Crystal record: Ti3Nb2Mo2 (C2/m)

The starting structure is a calculated one from the Alexandria database (agm005560040).

How was it computed?
Structure relaxed by r2SCAN in our DFT code. Relaxed separately: the hybrid HSE06 (our DFT code) and PBEsol (our DFT code).

Computing times, on virtual CPUs of a shared AMD EPYC server
Method | k-points | One run
r2SCAN (our DFT code) | 13×13×6 | 2 min on 1 CPU
r2SCAN (VASP) | 13×13×6 | not given
PBEsol (our DFT code) | 13×13×6 | 75 s on 1 CPU
r2SCAN-L (VASP) | 13×13×6 | not given
r2SCAN (our DFT code, second run) | 13×13×6 | 85 s on 1 CPU
HSE06 (our DFT code) | 11×11×5 | 58 s on 8 CPUs
One run is the wall time to compute the 7-atom cell from scratch, at fixed geometry with those k-points, plus any analysis of its bands, orbitals and charges, which differs between methods.

HSE06 tends to make a metal's bands too wide and its moments too large, so a GGA is often nearer to measurement. The density of states is a broadened average over interpolated bands, and can be 20% or more from the value at the Fermi level itself.

What does the calculation predict?
Formation energy (eV/atom): r2SCAN gives −0.055, HSE06 gives −0.030, PBEsol gives −0.062
Volume per atom (Å³): r2SCAN gives 16.71, HSE06 gives 16.61, PBEsol gives 16.22
Bulk modulus (GPa): PBEsol gives 169
Density of states at E_F (states/eV per atom): r2SCAN gives 1.15, HSE06 gives 0.82, PBEsol gives 1.21
Shear modulus (GPa): PBEsol gives 36
Debye temperature from elasticity (K): PBEsol gives 290

It has no band gap in r2SCAN, and the states at the Fermi level are mainly Ti d and Nb d. It has none in HSE06 either.

What is known of its stability?
At 0 K, PBEsol finds no imaginary vibration at the zone centre.

Where are the atoms?
The crystal is monoclinic (C2/m). Its primitive cell in JSON:
{"lattice_angstrom": [[5.0661, -1.6121, 0.0186], [5.0661, 1.6121, 0.0186], [-1.3097, 0.0, 7.1583]], "species": ["Ti", "Ti", "Ti", "Nb", "Nb", "Mo", "Mo"], "fractional": [[0.0, 0.0, 0.0], [0.4174, 0.4174, 0.2904], [0.5826, 0.5826, 0.7096], [0.1456, 0.1456, 0.4102], [0.8544, 0.8544, 0.5898], [0.2849, 0.2849, 0.8671], [0.7151, 0.7151, 0.1329]]}